Relaxed structures: Y5Te

In Y5Te, every Y atom was replaced by Sc or La. Each began in the structure of Y5Te, and the atoms and the lattice relaxed within its symmetry.

Sc5Te (P4/mmm), unstable to distortion according to a learned potential, relaxed in r2SCAN:
{"group": "P4/mmm", "cell": {"a": 3.788, "c": 10.027}, "sites": [["Sc", "1a", 0, 0, 0], ["Sc", "2g", 0, 0, 0.3431], ["Sc", "2h", 0.5, 0.5, 0.1683], ["Te", "1d", 0.5, 0.5, 0.5]]}

Sc5Te (P4/mmm), unstable to distortion according to a learned potential, relaxed in PBEsol:
{"group": "P4/mmm", "cell": {"a": 3.734, "c": 9.892}, "sites": [["Sc", "1a", 0, 0, 0], ["Sc", "2g", 0, 0, 0.3432], ["Sc", "2h", 0.5, 0.5, 0.1673], ["Te", "1d", 0.5, 0.5, 0.5]]}

La5Te (P4/mmm), relaxed in PBEsol:
{"group": "P4/mmm", "cell": {"a": 3.895, "c": 13.193}, "sites": [["La", "1a", 0, 0, 0], ["La", "2g", 0, 0, 0.3626], ["La", "2h", 0.5, 0.5, 0.1821], ["Te", "1d", 0.5, 0.5, 0.5]]}

La5Te (P4/mmm), held on the lattice of Y5Te, relaxed in r2SCAN:
{"group": "P4/mmm", "cell": {"a": 3.875, "c": 12.409}, "sites": [["La", "1a", 0, 0, 0], ["La", "2g", 0, 0, 0.3562], ["La", "2h", 0.5, 0.5, 0.1806], ["Te", "1d", 0.5, 0.5, 0.5]]}

La5Te (P4/mmm), held on the lattice of Y5Te, relaxed in PBEsol:
{"group": "P4/mmm", "cell": {"a": 3.786, "c": 12.298}, "sites": [["La", "1a", 0, 0, 0], ["La", "2g", 0, 0, 0.3562], ["La", "2h", 0.5, 0.5, 0.1788], ["Te", "1d", 0.5, 0.5, 0.5]]}
